Relaxed structures: Cd3S2Se

Biaxial strain was applied to Cd3S2Se in the (0001) plane. Positive strain is tensile. The atoms and the rest of the lattice relaxed, so that the only stress is the imposed one.

Cd3S2Se (P3m1), -1.5% biaxial strain in the (0001) plane, relaxed in PBE (GPAW):
{"group": "P3m1", "cell": {"a": 4.185, "c": 21.052}, "sites": [["Cd", "1a", 0, 0, 0.1611], ["Cd", "1a", 0, 0, 0.4986], ["Cd", "1a", 0, 0, 0.8368], ["Cd", "1c", "2/3", "1/3", 0.3228], ["Cd", "1c", "2/3", "1/3", 0.6747], ["Cd", "1c", "2/3", "1/3", 0.999], ["S", "1a", 0, 0, 0.0394], ["S", "1a", 0, 0, 0.7151], ["S", "1c", "2/3", "1/3", 0.2015], ["S", "1c", "2/3", "1/3", 0.8773], ["Se", "1a", 0, 0, 0.3721], ["Se", "1c", "2/3", "1/3", 0.5478]]}

Cd3S2Se (P3m1), -0.75% biaxial strain in the (0001) plane, relaxed in PBE (GPAW):
{"group": "P3m1", "cell": {"a": 4.217, "c": 20.919}, "sites": [["Cd", "1a", 0, 0, 0.1615], ["Cd", "1a", 0, 0, 0.4991], ["Cd", "1a", 0, 0, 0.8373], ["Cd", "1c", "2/3", "1/3", 0.3233], ["Cd", "1c", "2/3", "1/3", 0.6753], ["Cd", "1c", "2/3", "1/3", 0.9994], ["S", "1a", 0, 0, 0.0388], ["S", "1a", 0, 0, 0.7147], ["S", "1c", "2/3", "1/3", 0.201], ["S", "1c", "2/3", "1/3", 0.8768], ["Se", "1a", 0, 0, 0.3715], ["Se", "1c", "2/3", "1/3", 0.5473]]}

Cd3S2Se (P3m1), +0.75% biaxial strain in the (0001) plane, relaxed in PBE (GPAW):
{"group": "P3m1", "cell": {"a": 4.281, "c": 20.653}, "sites": [["Cd", "1a", 0, 0, 0.1624], ["Cd", "1a", 0, 0, 0.5002], ["Cd", "1a", 0, 0, 0.8384], ["Cd", "1c", "2/3", "1/3", 0.0004], ["Cd", "1c", "2/3", "1/3", 0.3242], ["Cd", "1c", "2/3", "1/3", 0.6763], ["S", "1a", 0, 0, 0.0378], ["S", "1a", 0, 0, 0.7138], ["S", "1c", "2/3", "1/3", 0.1999], ["S", "1c", "2/3", "1/3", 0.8758], ["Se", "1a", 0, 0, 0.3705], ["Se", "1c", "2/3", "1/3", 0.5463]]}

Cd3S2Se (P3m1), +1.5% biaxial strain in the (0001) plane, relaxed in PBE (GPAW):
{"group": "P3m1", "cell": {"a": 4.313, "c": 20.52}, "sites": [["Cd", "1a", 0, 0, 0.1628], ["Cd", "1a", 0, 0, 0.5007], ["Cd", "1a", 0, 0, 0.8388], ["Cd", "1c", "2/3", "1/3", 0.0008], ["Cd", "1c", "2/3", "1/3", 0.3247], ["Cd", "1c", "2/3", "1/3", 0.6769], ["S", "1a", 0, 0, 0.0373], ["S", "1a", 0, 0, 0.7133], ["S", "1c", "2/3", "1/3", 0.1994], ["S", "1c", "2/3", "1/3", 0.8753], ["Se", "1a", 0, 0, 0.37], ["Se", "1c", "2/3", "1/3", 0.5458]]}

Cd3S2Se (P3m1), +1.5% biaxial strain in the (0001) plane, other dimensions held, relaxed in PBE (GPAW):
{"group": "P3m1", "cell": {"a": 4.313, "c": 20.783}, "sites": [["Cd", "1a", 0, 0, 0.1624], ["Cd", "1a", 0, 0, 0.5002], ["Cd", "1a", 0, 0, 0.8383], ["Cd", "1c", "2/3", "1/3", 0.0004], ["Cd", "1c", "2/3", "1/3", 0.3244], ["Cd", "1c", "2/3", "1/3", 0.6763], ["S", "1a", 0, 0, 0.0379], ["S", "1a", 0, 0, 0.7138], ["S", "1c", "2/3", "1/3", 0.2], ["S", "1c", "2/3", "1/3", 0.8758], ["Se", "1a", 0, 0, 0.3704], ["Se", "1c", "2/3", "1/3", 0.5461]]}
